Relaxed structures: Gd2O2Te

In Gd2O2Te, every Gd atom was replaced by Y or Sm. Each began in the structure of Gd2O2Te, and the atoms and the lattice relaxed within its symmetry.

Sm2O2Te (I4/mmm), spin-polarized, relaxed in PBEsol (VASP):
{"group": "I4/mmm", "cell": {"a": 3.951, "c": 12.661}, "sites": [["O", "4d", 0, 0.5, 0.25], ["Sm", "4e", 0, 0, 0.3385], ["Te", "2a", 0, 0, 0]]}

Sm2O2Te (I4/mmm), spin-polarized, relaxed in r2SCAN (VASP):
{"group": "I4/mmm", "cell": {"a": 3.999, "c": 13.043}, "sites": [["O", "4d", 0, 0.5, 0.25], ["Sm", "4e", 0, 0, 0.3374], ["Te", "2a", 0, 0, 0]]}
